Relaxed structures: Cs2SbSnH

In Cs2SbSnH, one Sb atom in 6 was replaced by Si or Ti. All runs used one cell of 30 atoms, in which the atoms and the lattice relaxed.

Cs2SbSnH (P-1), relaxed in PBEsol:
{"group": "P-1", "cell": {"a": 4.512, "b": 7.326, "c": 11.499, "alpha": 78.84, "beta": 89.98, "gamma": 89.98}, "sites": [["Cs", "2i", 0.2498, 0.7091, 0.0642], ["Cs", "2i", 0.2498, 0.2046, 0.5875], ["H", "2i", 0.2503, 0.4444, 0.7915], ["Sb", "2i", 0.2501, 0.1636, 0.2084], ["Sn", "2i", 0.2501, 0.6722, 0.6898]]}

Si substituting for Sb in Cs2SbSnH (P-1), 1 in 6, spin-polarized, relaxed in PBEsol:
30
Lattice="-7.3214 4.4788 -0.0115 7.3243 8.9624 0.0082 2.3192 -4.4772 -11.2394" pbc="T T T"
Cs -3.041 1.075 -10.569
Cs 4.304 1.136 -10.522
Cs 4.262 5.638 -10.54
Sb 0.626 1.114 -8.927
H -2.241 3.338 -8.913
H 5.049 3.385 -8.858
Sb 0.633 5.612 -8.903
Sb 7.934 5.603 -8.914
H 5.052 7.848 -8.845
Sn -0.792 3.353 -7.77
Sn -0.8 -1.116 -7.747
Sn 6.512 3.373 -7.738
Cs -4.437 3.355 -6.695
Cs 2.852 3.313 -6.542
Cs 2.851 7.893 -6.541
Cs -0.558 1.104 -4.595
Cs -0.557 5.598 -4.623
Cs 6.801 5.629 -4.588
Sn 3.139 5.603 -3.493
Sn -4.278 5.429 -3.397
Sn 3.044 10.251 -3.379
H -2.722 1.179 -2.422
Si -5.636 3.363 -2.387
H -2.715 5.541 -2.435
H 4.586 5.6 -2.355
Sb 1.723 3.338 -2.345
Sb 1.718 7.864 -2.342
Cs -1.966 7.822 -0.753
Cs 5.383 7.861 -0.765
Cs -1.894 3.36 -0.736

Ti substituting for Sb in Cs2SbSnH (P-1), 1 in 6, spin-polarized, relaxed in PBEsol:
30
Lattice="-7.3094 4.6447 0.0083 7.2898 9.2594 -0.032 2.3609 -4.6194 -11.1619" pbc="T T T"
Cs -3.043 1.222 -10.418
Cs 4.275 1.165 -10.409
Cs 4.243 5.744 -10.401
H 5.095 8.119 -8.965
Sb 0.635 1.162 -8.861
H -2.191 3.492 -8.912
H 5.114 3.477 -8.887
Sb 7.933 5.819 -8.861
Sb 0.651 5.81 -8.74
Sn -0.796 -1.136 -7.728
Sn -0.783 3.464 -7.727
Sn 6.526 3.515 -7.708
Cs -4.418 3.5 -6.58
Cs 2.861 3.435 -6.495
Cs 2.867 8.166 -6.49
Cs -0.558 1.25 -4.662
Cs -0.541 5.807 -4.66
Cs 6.817 5.769 -4.634
Sn 3.144 5.781 -3.515
Sn -4.27 5.884 -3.226
Sn 3.085 10.343 -3.199
Ti -5.506 3.467 -2.704
H -2.632 6.025 -2.475
H 4.586 5.79 -2.366
H 4.707 10.192 -2.391
Sb 1.696 3.583 -2.318
Sb 1.707 8.002 -2.342
Cs -2.022 3.484 -0.818
Cs -1.973 8.174 -0.698
Cs 5.201 8.027 -0.622
